Relaxed structures: LiMnO2

Biaxial strain was applied to LiMnO2 in the (001) plane. Positive strain is tensile. The atoms and the rest of the lattice relaxed, so that the only stress is the imposed one.

LiMnO2 (Fddd), -0.75% biaxial strain in the (001) plane, spin-polarized, relaxed in PBEsol (VASP):
{"group": "Fddd", "origin": 2, "cell": {"a": 7.836, "b": 7.897, "c": 9.268}, "sites": [["Li", "16d", 0, 0, 0.5], ["Mn", "16c", 0, 0, 0], ["O", "32h", 0.0085, 0.0087, 0.2515]]}

LiMnO2 (Fddd), -1.5% biaxial strain in the (001) plane, spin-polarized, relaxed in PBEsol (VASP):
{"group": "Fddd", "origin": 2, "cell": {"a": 7.777, "b": 7.837, "c": 9.364}, "sites": [["Li", "16d", 0, 0, 0.5], ["Mn", "16c", 0, 0, 0], ["O", "32h", 0.0075, 0.0077, 0.2504]]}

LiMnO2 (Fddd), -2.25% biaxial strain in the (001) plane, spin-polarized, relaxed in PBEsol (VASP):
{"group": "Fddd", "origin": 2, "cell": {"a": 7.718, "b": 7.778, "c": 9.467}, "sites": [["Li", "16d", 0, 0, 0.5], ["Mn", "16c", 0, 0, 0], ["O", "32h", 0.0064, 0.0067, 0.2491]]}

LiMnO2 (Fddd), -2.25% biaxial strain in the (001) plane, other dimensions held, spin-polarized, relaxed in PBEsol (VASP):
{"group": "Fddd", "origin": 2, "cell": {"a": 7.718, "b": 7.778, "c": 9.173}, "sites": [["Li", "16d", 0, 0, 0.5], ["Mn", "16c", 0, 0, 0], ["O", "32h", 0.0065, 0.0068, 0.2518]]}
